Relaxed structures: Ga2TeSe

In Ga2TeSe, one Te atom in 8 (site 2 of 2) was replaced by As, Sb or Bi. All runs used one cell of 32 atoms, in which the atoms and the lattice relaxed.

As substituting for Te (site 2 of 2) in Ga2TeSe (P3m1), 1 in 8, spin-polarized, relaxed in PBE+D3(BJ) (GPAW):
{"group": "P3m1", "cell": {"a": 7.867, "c": 15.882}, "sites": [["As", "1a", 0, 0, 0.6585], ["Ga", "1b", "1/3", "2/3", 0.0711], ["Ga", "1b", "1/3", "2/3", 0.9164], ["Ga", "1c", "2/3", "1/3", 0.4208], ["Ga", "1c", "2/3", "1/3", 0.5752], ["Ga", "3d", 0.1532, 0.3065, 0.5784], ["Ga", "3d", 0.1654, 0.3308, 0.4234], ["Ga", "3d", 0.3332, 0.1666, 0.9173], ["Ga", "3d", 0.3332, 0.1666, 0.0718], ["Se", "1a", 0, 0, 0.3498], ["Se", "1c", "2/3", "1/3", 0.8478], ["Se", "3d", 0.0013, 0.5006, 0.3525], ["Se", "3d", 0.1661, 0.3322, 0.8472], ["Te", "1c", "2/3", "1/3", 0.1558], ["Te", "3d", 0.0032, 0.5016, 0.6555], ["Te", "3d", 0.1669, 0.3338, 0.1556]]}

Sb substituting for Te (site 2 of 2) in Ga2TeSe (P3m1), 1 in 8, relaxed in PBE+D3(BJ) (GPAW):
{"group": "P3m1", "cell": {"a": 7.882, "c": 16.011}, "sites": [["Ga", "1b", "1/3", "2/3", 0.0726], ["Ga", "1b", "1/3", "2/3", 0.9194], ["Ga", "1c", "2/3", "1/3", 0.4204], ["Ga", "1c", "2/3", "1/3", 0.5738], ["Ga", "3d", 0.157, 0.3141, 0.5744], ["Ga", "3d", 0.1659, 0.3318, 0.4211], ["Ga", "3d", 0.3334, 0.1667, 0.0722], ["Ga", "3d", 0.3337, 0.1669, 0.9189], ["Sb", "1a", 0, 0, 0.6688], ["Se", "1a", 0, 0, 0.3493], ["Se", "1c", "2/3", "1/3", 0.8494], ["Se", "3d", 0.0001, 0.5001, 0.3514], ["Se", "3d", 0.1668, 0.3336, 0.8501], ["Te", "1c", "2/3", "1/3", 0.1554], ["Te", "3d", 0.0039, 0.5019, 0.6537], ["Te", "3d", 0.1665, 0.3331, 0.1554]]}

Bi substituting for Te (site 2 of 2) in Ga2TeSe (P3m1), 1 in 8, spin-polarized, relaxed in PBE+D3(BJ) (GPAW):
{"group": "P3m1", "cell": {"a": 7.853, "c": 16.257}, "sites": [["Bi", "1a", 0, 0, 0.6759], ["Ga", "1b", "1/3", "2/3", 0.073], ["Ga", "1b", "1/3", "2/3", 0.9226], ["Ga", "1c", "2/3", "1/3", 0.4203], ["Ga", "1c", "2/3", "1/3", 0.5712], ["Ga", "3d", 0.1573, 0.3147, 0.5701], ["Ga", "3d", 0.1658, 0.3316, 0.4195], ["Ga", "3d", 0.3337, 0.1669, 0.0722], ["Ga", "3d", 0.3345, 0.1673, 0.9215], ["Se", "1a", 0, 0, 0.3484], ["Se", "1c", "2/3", "1/3", 0.8516], ["Se", "3d", 0.1671, 0.3342, 0.8531], ["Se", "3d", 0.5002, 0.0005, 0.3511], ["Te", "1c", "2/3", "1/3", 0.155], ["Te", "3d", 0.0037, 0.5018, 0.6517], ["Te", "3d", 0.1664, 0.3328, 0.1548]]}
